Relaxed structures: BaSrHf2O6

In BaSrHf2O6, every Ba atom was replaced by Ca, Sn or Pb. Each began in the structure of BaSrHf2O6, and the atoms and the lattice relaxed within its symmetry.

CaSrHf2O6 (Amm2), unstable to distortion according to a learned potential, relaxed in LDA (VASP):
{"group": "Amm2", "cell": {"a": 8.075, "b": 5.691, "c": 5.82}, "sites": [["Ca", "2a", 0, 0, 0.9262], ["Hf", "4c", 0.2487, 0, 0.4989], ["O", "2a", 0, 0, 0.5343], ["O", "2b", 0.5, 0, 0.523], ["O", "8f", 0.2471, 0.2342, 0.7765], ["Sr", "2b", 0.5, 0, 0.9705]]}

SnSrHf2O6 (Amm2), unstable to distortion according to a learned potential, relaxed in LDA (VASP):
{"group": "Amm2", "cell": {"a": 8.104, "b": 5.743, "c": 5.836}, "sites": [["Hf", "4c", 0.2519, 0, 0.4957], ["O", "2a", 0, 0, 0.5498], ["O", "2b", 0.5, 0, 0.5204], ["O", "8f", 0.256, 0.2336, 0.7765], ["Sn", "2a", 0, 0, 0.9178], ["Sr", "2b", 0.5, 0, 0.9724]]}

PbSrHf2O6 (Amm2), unstable to distortion according to a learned potential, relaxed in LDA (VASP):
{"group": "Amm2", "cell": {"a": 8.137, "b": 5.744, "c": 5.819}, "sites": [["Hf", "4c", 0.2521, 0, 0.4982], ["O", "2a", 0, 0, 0.5366], ["O", "2b", 0.5, 0, 0.52], ["O", "8f", 0.2569, 0.2376, 0.772], ["Pb", "2a", 0, 0, 0.9416], ["Sr", "2b", 0.5, 0, 0.9753]]}

PbSrHf2O6 (Amm2), held on the lattice of BaSrHf2O6, relaxed in LDA (VASP):
{"group": "Amm2", "cell": {"a": 8.179, "b": 5.784, "c": 5.784}, "sites": [["Hf", "4c", 0.2522, 0, 0.4984], ["O", "2a", 0, 0, 0.535], ["O", "2b", 0.5, 0, 0.517], ["O", "8f", 0.2571, 0.237, 0.7724], ["Pb", "2a", 0, 0, 0.9423], ["Sr", "2b", 0.5, 0, 0.977]]}
